Orthorhombic InGaAlN3 from first principles

The starting structure is that of InN (P6_3mc), with 1/3 of the In replaced by Al and 1/3 of the In replaced by Ga in one ordered arrangement.

How was it computed?
The geometry is from PBEsol (VASP, 520 eV cutoff) under symmetry constraints. Single-point runs followed with the hybrid HSE06@PBE (GPAW). Values from the machine-learned potential MACE-MPA-0 follow a separate relaxation.

Computing times, on virtual CPUs of a shared server
Method | k-points | One run
PBEsol (VASP) | 8×5×8 | not given
r2SCAN+rVV10 (VASP) | 8×5×8 | not given
HSE06@PBE (GPAW) | 4×3×4 | 9.4 min on 4 CPUs
MACE-MPA-0 | n/a | under 1 s on 1 CPU
One run is the wall time to compute the 12-atom cell from scratch, at fixed geometry with those k-points, plus any analysis of its bands, orbitals and charges, which differs between methods.

Where are the atoms?
The crystal is orthorhombic (Cmc21). Its primitive cell in POSCAR format:
InGaAlN3
1.0
3.2573 0 0
0 0 5.3077
1.6286 -8.535 0
N Al Ga In
6 2 2 2
Direct
0.2205 0.3724 0.559
0.7795 0.8724 0.441
0.8778 0.3564 0.2444
0.4343 0.9078 0.1313
0.5657 0.4078 0.8687
0.1222 0.8564 0.7556
0.883 0.0031 0.234
0.117 0.5031 0.766
0.2265 0.9985 0.5471
0.7735 0.4985 0.4529
0.4423 0.5016 0.1155
0.5577 0.0016 0.8845

What does the calculation predict?
Property | Method and value
Band gap (eV) | PBEsol gives 1.39, HSE06@PBE gives 2.58
Formation energy (eV/atom) | PBEsol gives −0.687, MACE-MPA-0 gives −0.626
Volume per atom (Å³) | PBEsol gives 12.30, MACE-MPA-0 gives 12.59
Bulk modulus (GPa) | MACE-MPA-0 gives 150
Harmonic-mean electron mass (m_e) | PBEsol gives 0.171

In PBEsol the gap is direct; the valence edge is mainly N p.

What is known of its stability?
At 0 K, MACE-MPA-0 finds no imaginary vibration in a supercell of 48 atoms.